Relaxed structures: Re

The crystal structure of Re was changed from hcp to bcc or fcc. The composition was held, and the atoms and the lattice relaxed within each structure's symmetry.

Re (Im-3m), unstable to distortion according to a learned potential, relaxed in PBEsol:
{"group": "Im-3m", "cell": {"a": 3.086}, "sites": [["Re", "2a", 0, 0, 0]]}

Re (Im-3m), unstable to distortion according to a learned potential, relaxed in r2SCAN:
{"group": "Im-3m", "cell": {"a": 3.097}, "sites": [["Re", "2a", 0, 0, 0]]}
